Crystal record: Gd4CuHg2Ga (Pmmm)

This crystal was built from Gd4AuHg2Ga (Pmmm; itself made from Gd2AgZn by substitution) by replacing Au by Cu.

How was it computed?
Structure relaxed by PBEsol in a DFT program. Relaxed separately: the hybrid HSE06 and the machine-learned potential PET-OMat-S.

Computing times, on virtual CPUs of a shared AMD EPYC server
Method | k-points | One run
PBEsol | 10×5×5 | 2.5 min on 1 CPU
HSE06 | 8×4×4 | 1.7 min on 12 CPUs
PET-OMat-S | n/a | under 1 s on 1 CPU
One run is the wall time to compute the 8-atom cell from scratch, at fixed geometry with those k-points, plus any analysis of its bands, orbitals and charges, which differs between methods.

PBEsol: Without U the 4f levels lie too near the Fermi level. HSE06: An open 4f shell can settle in one of several states, which need not be the lowest. HSE06 tends to make a metal's bands too wide and its moments too large, so a GGA is often nearer to measurement. The density of states is a broadened average over interpolated bands, and can be 20% or more from the value at the Fermi level itself. Bulk Gd4CuHg2Ga was computed with parallel spins. At its relaxed geometry under PBEsol, the lower of two antiparallel starts ends within 15 meV per magnetic atom, so the true order is left open.

Where are the atoms?
Orthorhombic, Pmmm (No. 47), with a = 3.566 Å, b = 7.211 Å, c = 7.251 Å
Ga 1d (1/2, 0, 1/2)
Gd 4u (0, 0.255, 0.268)
Cu 1h (1/2, 1/2, 1/2)
Hg 1f (1/2, 1/2, 0), 1b (1/2, 0, 0)

What does the calculation predict?
Property | PBEsol | HSE06 | PET-OMat-S
Formation energy (eV/atom) | −0.496 | −0.458 | −0.464
Spin moment per atom (μB) | 3.64 | 3.76 | n/a
Volume per atom (Å³) | 23.30 | 24.69 | 24.52
Bulk modulus (GPa) | 68 | n/a | 58
Density of states at E_F (states/eV per atom) | 0.98 | 0.59 | n/a
Shear modulus (GPa) | 26 | n/a | 26
Debye temperature from elasticity (K) | 184 | n/a | 187

It has no band gap in PBEsol, and the states at the Fermi level are mainly Gd d and Gd f. It has none in HSE06 either.

What is known of its stability?
At 0 K, PBEsol finds no imaginary vibration at the zone centre.